Relaxed structures: AgAlSe2

In AgAlSe2, every Se atom was replaced by S or Te. Each began in the structure of AgAlSe2, and the atoms and the lattice relaxed within its symmetry.

AgAlSe2 (P42/m), relaxed in PBEsol+D3(BJ) (GPAW) (doubtful: it relaxed to a cell whose proportions differ from the given one's by over 8%):
{"group": "P4_2/m", "cell": {"a": 5.796, "c": 5.977}, "sites": [["Ag", "2c", 0, 0.5, 0], ["Al", "2e", 0, 0, 0.25], ["Se", "4j", 0.1782, 0.7243, 0.5]]}

AgAlSe2 (P42/m), relaxed in vdW-DF3-opt1 (Quantum ESPRESSO):
{"group": "P4_2/m", "cell": {"a": 6.012, "c": 6.127}, "sites": [["Ag", "2c", 0, 0.5, 0], ["Al", "2e", 0, 0, 0.25], ["Se", "4j", 0.1774, 0.7412, 0.5]]}

AgAlSe2 (P42/m), relaxed in TPSS (VASP):
{"group": "P4_2/m", "cell": {"a": 6.475, "c": 6.192}, "sites": [["Ag", "2c", 0, 0.5, 0], ["Al", "2e", 0, 0, 0.25], ["Se", "4j", 0.1821, 0.7758, 0.5]]}

AgAlSe2 (P42/m), relaxed in r2SCAN0 (VASP):
{"group": "P4_2/m", "cell": {"a": 6.323, "c": 6.086}, "sites": [["Ag", "2c", 0, 0.5, 0], ["Al", "2e", 0, 0, 0.25], ["Se", "4j", 0.1789, 0.7678, 0.5]]}

AgAlSe2 (P42/m), relaxed in WC (SIESTA):
{"group": "P4_2/m", "cell": {"a": 6.061, "c": 6.12}, "sites": [["Ag", "2c", 0, 0.5, 0], ["Al", "2e", 0, 0, 0.25], ["Se", "4j", 0.1757, 0.7404, 0.5]]}

AgAlS2 (P42/m), relaxed in HSE06 (our DFT code) (doubtful: two programs disagree under PBEsol):
{"group": "P4_2/m", "cell": {"a": 6.467, "c": 5.907}, "sites": [["Ag", "2c", 0, 0.5, 0], ["Al", "2e", 0, 0, 0.25], ["S", "4j", 0.1841, 0.8072, 0.5]]}

AgAlS2 (P42/m), relaxed in PBEsol (our DFT code) (doubtful: two programs disagree under PBEsol):
{"group": "P4_2/m", "cell": {"a": 5.964, "c": 5.883}, "sites": [["Ag", "2c", 0, 0.5, 0], ["Al", "2e", 0, 0, 0.25], ["S", "4j", 0.1795, 0.7692, 0.5]]}

AgAlS2 (P42/m), relaxed in r2SCAN (our DFT code) (doubtful: two programs disagree under PBEsol):
{"group": "P4_2/m", "cell": {"a": 6.137, "c": 5.875}, "sites": [["Ag", "2c", 0, 0.5, 0], ["Al", "2e", 0, 0, 0.25], ["S", "4j", 0.178, 0.7803, 0.5]]}

AgAlS2 (P42/m), relaxed in PBEsol+D3(BJ) (GPAW) (doubtful: it relaxed to a cell whose proportions differ from the given one's by over 8%):
{"group": "P4_2/m", "cell": {"a": 5.621, "c": 5.807}, "sites": [["Ag", "2c", 0, 0.5, 0], ["Al", "2e", 0, 0, 0.25], ["S", "4j", 0.1735, 0.7397, 0.5]]}

AgAlS2 (P42/m), relaxed in TPSS (VASP):
{"group": "P4_2/m", "cell": {"a": 6.444, "c": 5.943}, "sites": [["Ag", "2c", 0, 0.5, 0], ["Al", "2e", 0, 0, 0.25], ["S", "4j", 0.1836, 0.8036, 0.5]]}

AgAlS2 (P42/m), relaxed in r2SCAN0 (VASP):
{"group": "P4_2/m", "cell": {"a": 6.208, "c": 5.843}, "sites": [["Ag", "2c", 0, 0.5, 0], ["Al", "2e", 0, 0, 0.25], ["S", "4j", 0.1784, 0.7874, 0.5]]}

AgAlTe2 (P42/m), relaxed in PBEsol (our DFT code):
{"group": "P4_2/m", "cell": {"a": 6.402, "c": 6.487}, "sites": [["Ag", "2c", 0, 0.5, 0], ["Al", "2e", 0, 0, 0.25], ["Te", "4j", 0.1883, 0.7327, 0.5]]}

AgAlTe2 (P42/m), relaxed in r2SCAN (our DFT code):
{"group": "P4_2/m", "cell": {"a": 6.634, "c": 6.579}, "sites": [["Ag", "2c", 0, 0.5, 0], ["Al", "2e", 0, 0, 0.25], ["Te", "4j", 0.1876, 0.7493, 0.5]]}

AgAlTe2 (P42/m), relaxed in PBEsol+D3(BJ) (GPAW):
{"group": "P4_2/m", "cell": {"a": 6.136, "c": 6.17}, "sites": [["Ag", "2c", 0, 0.5, 0], ["Al", "2e", 0, 0, 0.25], ["Te", "4j", 0.1929, 0.7078, 0.5]]}

AgAlTe2 (P42/m), relaxed in vdW-DF3-opt1 (Quantum ESPRESSO):
{"group": "P4_2/m", "cell": {"a": 6.383, "c": 6.495}, "sites": [["Ag", "2c", 0, 0.5, 0], ["Al", "2e", 0, 0, 0.25], ["Te", "4j", 0.1866, 0.7276, 0.5]]}

AgAlTe2 (P42/m), relaxed in TPSS (VASP):
{"group": "P4_2/m", "cell": {"a": 6.766, "c": 6.663}, "sites": [["Ag", "2c", 0, 0.5, 0], ["Al", "2e", 0, 0, 0.25], ["Te", "4j", 0.1882, 0.7581, 0.5]]}

AgAlTe2 (P42/m), relaxed in r2SCAN0 (VASP):
{"group": "P4_2/m", "cell": {"a": 6.678, "c": 6.563}, "sites": [["Ag", "2c", 0, 0.5, 0], ["Al", "2e", 0, 0, 0.25], ["Te", "4j", 0.1868, 0.7548, 0.5]]}

AgAlTe2 (P42/m), relaxed in WC (SIESTA):
{"group": "P4_2/m", "cell": {"a": 6.41, "c": 6.451}, "sites": [["Ag", "2c", 0, 0.5, 0], ["Al", "2e", 0, 0, 0.25], ["Te", "4j", 0.1859, 0.7263, 0.5]]}

AgAlS2 (P42/m), held on the lattice of AgAlSe2, relaxed in HSE06 (our DFT code):
{"group": "P4_2/m", "cell": {"a": 6.526, "c": 6.159}, "sites": [["Ag", "2c", 0, 0.5, 0], ["Al", "2e", 0, 0, 0.25], ["S", "4j", 0.183, 0.1832, 0]]}

AgAlS2 (P42/m), held on the lattice of AgAlSe2, relaxed in PBEsol (our DFT code):
{"group": "P4_2/m", "cell": {"a": 6.063, "c": 6.11}, "sites": [["Ag", "2c", 0, 0.5, 0], ["Al", "2e", 0, 0, 0.25], ["S", "4j", 0.1797, 0.7818, 0.5]]}

AgAlS2 (P42/m), held on the lattice of AgAlSe2, relaxed in r2SCAN (our DFT code):
{"group": "P4_2/m", "cell": {"a": 6.264, "c": 6.121}, "sites": [["Ag", "2c", 0, 0.5, 0], ["Al", "2e", 0, 0, 0.25], ["S", "4j", 0.1788, 0.7952, 0.5]]}

AgAlS2 (P42/m), held on the lattice of AgAlSe2, relaxed in PBEsol+D3(BJ) (GPAW) (doubtful: it relaxed to a cell whose proportions differ from the given one's by over 8%):
{"group": "P4_2/m", "cell": {"a": 5.795, "c": 5.981}, "sites": [["Ag", "2c", 0, 0.5, 0], ["Al", "2e", 0, 0, 0.25], ["S", "4j", 0.1751, 0.7569, 0.5]]}

AgAlS2 (P42/m), held on the lattice of AgAlSe2, relaxed in TPSS (VASP):
{"group": "P4_2/m", "cell": {"a": 6.469, "c": 6.191}, "sites": [["Ag", "2c", 0, 0.5, 0], ["Al", "2e", 0, 0, 0.25], ["S", "4j", 0.1821, 0.8105, 0.5]]}

AgAlS2 (P42/m), held on the lattice of AgAlSe2, relaxed in r2SCAN0 (VASP):
{"group": "P4_2/m", "cell": {"a": 6.326, "c": 6.085}, "sites": [["Ag", "2c", 0, 0.5, 0], ["Al", "2e", 0, 0, 0.25], ["S", "4j", 0.1791, 0.8014, 0.5]]}
